Relaxed structures: TaWSi4

In TaWSi4, every Ta atom was replaced by Ti or Mo. Each began in the structure of TaWSi4, and the atoms and the lattice relaxed within its symmetry.

TaWSi4 (P4/nmm), relaxed in r2SCAN (VASP):
{"group": "P4/nmm", "origin": 2, "cell": {"a": 3.238, "c": 15.969}, "sites": [["Si", "2c", 0.25, 0.25, 0.2961], ["Si", "2c", 0.25, 0.25, 0.4585], ["Si", "2c", 0.25, 0.25, 0.7872], ["Si", "2c", 0.25, 0.25, 0.9588], ["Ta", "2c", 0.25, 0.25, 0.1278], ["W", "2c", 0.25, 0.25, 0.6219]]}

TaWSi4 (P4/nmm), relaxed in PBEsol (VASP):
{"group": "P4/nmm", "origin": 2, "cell": {"a": 3.227, "c": 15.99}, "sites": [["Si", "2c", 0.25, 0.25, 0.2958], ["Si", "2c", 0.25, 0.25, 0.4586], ["Si", "2c", 0.25, 0.25, 0.7874], ["Si", "2c", 0.25, 0.25, 0.9589], ["Ta", "2c", 0.25, 0.25, 0.1277], ["W", "2c", 0.25, 0.25, 0.622]]}

TiWSi4 (P4/nmm), relaxed in PBEsol (VASP):
{"group": "P4/nmm", "origin": 2, "cell": {"a": 3.187, "c": 16.086}, "sites": [["Si", "2c", 0.25, 0.25, 0.294], ["Si", "2c", 0.25, 0.25, 0.4583], ["Si", "2c", 0.25, 0.25, 0.7867], ["Si", "2c", 0.25, 0.25, 0.9602], ["Ti", "2c", 0.25, 0.25, 0.1284], ["W", "2c", 0.25, 0.25, 0.6219]]}

MoWSi4 (P4/nmm), relaxed in r2SCAN (VASP):
{"group": "P4/nmm", "origin": 2, "cell": {"a": 3.209, "c": 15.621}, "sites": [["Mo", "2c", 0.25, 0.25, 0.1251], ["Si", "2c", 0.25, 0.25, 0.2924], ["Si", "2c", 0.25, 0.25, 0.4575], ["Si", "2c", 0.25, 0.25, 0.7928], ["Si", "2c", 0.25, 0.25, 0.9573], ["W", "2c", 0.25, 0.25, 0.6249]]}

MoWSi4 (P4/nmm), relaxed in PBEsol (VASP):
{"group": "P4/nmm", "origin": 2, "cell": {"a": 3.199, "c": 15.636}, "sites": [["Mo", "2c", 0.25, 0.25, 0.125], ["Si", "2c", 0.25, 0.25, 0.292], ["Si", "2c", 0.25, 0.25, 0.4576], ["Si", "2c", 0.25, 0.25, 0.7929], ["Si", "2c", 0.25, 0.25, 0.9575], ["W", "2c", 0.25, 0.25, 0.625]]}
